Relaxed structures: Ba2MnO3

In Ba2MnO3, every Ba atom was replaced by Zn, Cd or Pb. Each began in the structure of Ba2MnO3, and the atoms and the lattice relaxed within its symmetry.

Ba2MnO3 (P-3m1), spin-polarized, unstable to distortion according to a learned potential, relaxed in r2SCAN (VASP):
{"group": "P-3m1", "cell": {"a": 3.649, "c": 8.953}, "sites": [["Ba", "2d", "1/3", "2/3", 0.3111], ["Mn", "1a", 0, 0, 0], ["O", "1b", 0, 0, 0.5], ["O", "2d", "1/3", "2/3", 0.8741]]}

Ba2MnO3 (P-3m1), spin-polarized, unstable to distortion according to a learned potential, relaxed in PBEsol (Quantum ESPRESSO):
{"group": "P-3m1", "cell": {"a": 3.636, "c": 8.841}, "sites": [["Ba", "2d", "1/3", "2/3", 0.3098], ["Mn", "1a", 0, 0, 0], ["O", "1b", 0, 0, 0.5], ["O", "2d", "1/3", "2/3", 0.8767]]}

Zn2MnO3 (P-3m1), spin-polarized, relaxed in PBEsol (Quantum ESPRESSO):
{"group": "P-3m1", "cell": {"a": 3.057, "c": 7.448}, "sites": [["Mn", "1a", 0, 0, 0], ["O", "1b", 0, 0, 0.5], ["O", "2d", "1/3", "2/3", 0.8281], ["Zn", "2d", "1/3", "2/3", 0.3363]]}

Cd2MnO3 (P-3m1), spin-polarized, relaxed in PBEsol (Quantum ESPRESSO):
{"group": "P-3m1", "cell": {"a": 3.244, "c": 8.026}, "sites": [["Cd", "2d", "1/3", "2/3", 0.3263], ["Mn", "1a", 0, 0, 0], ["O", "1b", 0, 0, 0.5], ["O", "2d", "1/3", "2/3", 0.8584]]}

Pb2MnO3 (P-3m1), spin-polarized, unstable to distortion according to a learned potential, relaxed in PBEsol (Quantum ESPRESSO):
{"group": "P-3m1", "cell": {"a": 3.177, "c": 9.897}, "sites": [["Mn", "1a", 0, 0, 0], ["O", "1b", 0, 0, 0.5], ["O", "2d", "1/3", "2/3", 0.9075], ["Pb", "2d", "1/3", "2/3", 0.3273]]}

Pb2MnO3 (P-3m1), held on the lattice of Ba2MnO3, spin-polarized, relaxed in r2SCAN (VASP):
{"group": "P-3m1", "cell": {"a": 3.649, "c": 8.953}, "sites": [["Mn", "1a", 0, 0, 0], ["O", "1b", 0, 0, 0.5], ["O", "2d", "1/3", "2/3", 0.8688], ["Pb", "2d", "1/3", "2/3", 0.3181]]}

Pb2MnO3 (P-3m1), held on the lattice of Ba2MnO3, spin-polarized, relaxed in PBEsol (Quantum ESPRESSO):
{"group": "P-3m1", "cell": {"a": 3.636, "c": 8.841}, "sites": [["Mn", "1a", 0, 0, 0], ["O", "1b", 0, 0, 0.5], ["O", "2d", "1/3", "2/3", 0.8717], ["Pb", "2d", "1/3", "2/3", 0.3175]]}
